Relaxed structures: HgTe

The amount of Ca in HgTe was varied, by putting it in place of one Hg atom in cells of 24 and 12 atoms. In each cell the atoms and the lattice relaxed.

Ca substituting for Hg in HgTe (P3221), 8.33% Ca, relaxed in HSE06 (VASP):
24
Lattice="4.8096 -7.9808 0.3339 4.8096 7.9808 -0.3339 0 -0.4361 10.5169" pbc="T T T"
Hg 4.133 6.637 -0.194
Hg 6.612 2.704 -0.098
Te 4.827 3.715 1.667
Te 4.827 -3.86 1.839
Te 2.322 -0.073 1.753
Te 7.214 -0.073 1.753
Hg 6.474 5.017 3.338
Hg 4.036 1.082 3.489
Hg 6.612 -2.85 3.603
Hg 4.133 -6.783 3.7
Te 5.946 1.778 5.269
Te 5.975 -5.878 5.4
Te 8.413 -2.223 5.532
Te 3.441 -2.074 5.47
Hg 4.162 3.63 6.927
Ca 1.238 -0.291 7.011
Hg 6.236 -0.291 7.011
Hg 4.162 -4.212 7.095
Te 8.413 1.642 8.491
Te 3.441 1.492 8.553
Te 5.975 5.297 8.623
Te 5.946 -2.36 8.754
Hg 4.036 -1.663 10.534
Hg 6.474 -5.598 10.684

Ca substituting for Hg in HgTe (P3221), 8.33% Ca, relaxed in PBEsol (VASP):
24
Lattice="4.4968 -7.8232 0.1585 4.4968 7.8232 -0.1585 0 -0.2034 10.3073" pbc="T T T"
Hg 3.781 6.381 -0.065
Hg 5.894 2.423 -0.049
Hg 1.513 2.532 -0.001
Te 4.284 -3.857 1.716
Te 2.065 -0.034 1.718
Te 6.589 -0.034 1.718
Te 4.284 3.789 1.72
Hg 1.513 -2.6 3.436
Hg 3.712 1.342 3.435
Hg 3.781 -6.449 3.5
Hg 5.894 -2.491 3.485
Te 5.752 -5.566 5.138
Te 3.487 5.852 5.088
Te 5.75 1.974 5.156
Te 3.404 -1.833 5.256
Hg 3.933 3.721 6.821
Hg 3.933 -3.992 6.923
Ca 1.197 -0.136 6.872
Hg 6.06 -0.136 6.872
Te 3.404 1.562 8.487
Te 5.75 -2.245 8.587
Te 5.752 5.294 8.605
Te 3.487 -6.123 8.656
Hg 3.712 -1.613 10.308

Ca substituting for Hg in HgTe (P3221), 8.33% Ca, relaxed in r2SCAN (VASP):
24
Lattice="4.7323 -7.9587 0.2954 4.7323 7.9587 -0.2954 0 -0.3822 10.5644" pbc="T T T"
Hg 4.061 6.623 -0.17
Hg 6.449 2.68 -0.092
Te 4.695 3.74 1.698
Te 4.695 -3.868 1.823
Te 2.269 -0.064 1.761
Te 7.065 -0.064 1.761
Hg 6.381 5.048 3.349
Hg 3.974 1.113 3.513
Hg 6.449 -2.808 3.613
Hg 4.061 -6.75 3.691
Te 3.578 5.796 5.212
Te 5.897 1.823 5.292
Te 5.92 -5.828 5.385
Te 3.436 -2.032 5.462
Ca 1.234 -0.255 7.043
Hg 6.134 -0.255 7.043
Hg 4.046 3.674 6.967
Hg 4.046 -4.184 7.119
Te 3.436 1.522 8.624
Te 5.92 5.319 8.701
Te 5.897 -2.333 8.794
Te 3.578 -6.305 8.874
Hg 3.974 -1.622 10.573
Hg 6.381 -5.557 10.737

Ca substituting for Hg in HgTe (P3221), 16.7% Ca, relaxed in HSE06 (VASP):
12
Lattice="2.352 -4.115 0.1997 2.352 4.115 -0.1997 0 -1.04 21.2629" pbc="T T T"
Te 2.383 0.445 1.611
Hg 1.737 -2.486 3.503
Te 3.396 -1.875 5.497
Ca 1.119 -0.347 7.088
Te 3.396 1.181 8.678
Hg 1.737 1.793 10.672
Te 2.383 -1.138 12.565
Hg 4.033 0.224 14.216
Te 1.261 1.1 15.889
Hg 1.484 -0.867 17.719
Te 1.261 -2.833 19.549
Hg 4.033 -1.957 21.223

Ca substituting for Hg in HgTe (P3221), 16.7% Ca, relaxed in PBEsol (VASP):
12
Lattice="2.2334 -3.9782 0.1396 2.2334 3.9782 -0.1396 0 -0.7215 20.6812" pbc="T T T"
Te 2.098 0.374 1.642
Hg 1.444 -1.987 3.373
Te 3.491 -1.707 5.202
Ca 1.275 -0.241 6.894
Te 3.491 1.226 8.585
Hg 1.444 1.506 10.415
Te 2.098 -0.855 12.146
Hg 3.703 0.613 13.8
Te 1.236 1.461 15.465
Hg 1.581 -0.601 17.234
Te 1.236 -2.663 19.003
Hg 3.703 -1.816 20.668

Ca substituting for Hg in HgTe (P3221), 16.7% Ca, relaxed in r2SCAN (VASP):
12
Lattice="2.3284 -4.0792 0.1825 2.3284 4.0792 -0.1825 0 -0.9421 21.2652" pbc="T T T"
Te 2.313 0.411 1.646
Hg 1.693 -2.428 3.502
Te 3.424 -1.815 5.459
Ca 1.156 -0.314 7.088
Te 3.424 1.187 8.718
Hg 1.693 1.8 10.674
Te 2.313 -1.039 12.531
Hg 3.976 0.308 14.201
Te 1.251 1.198 15.888
Hg 1.471 -0.785 17.721
Te 1.251 -2.768 19.554
Hg 3.976 -1.878 21.241
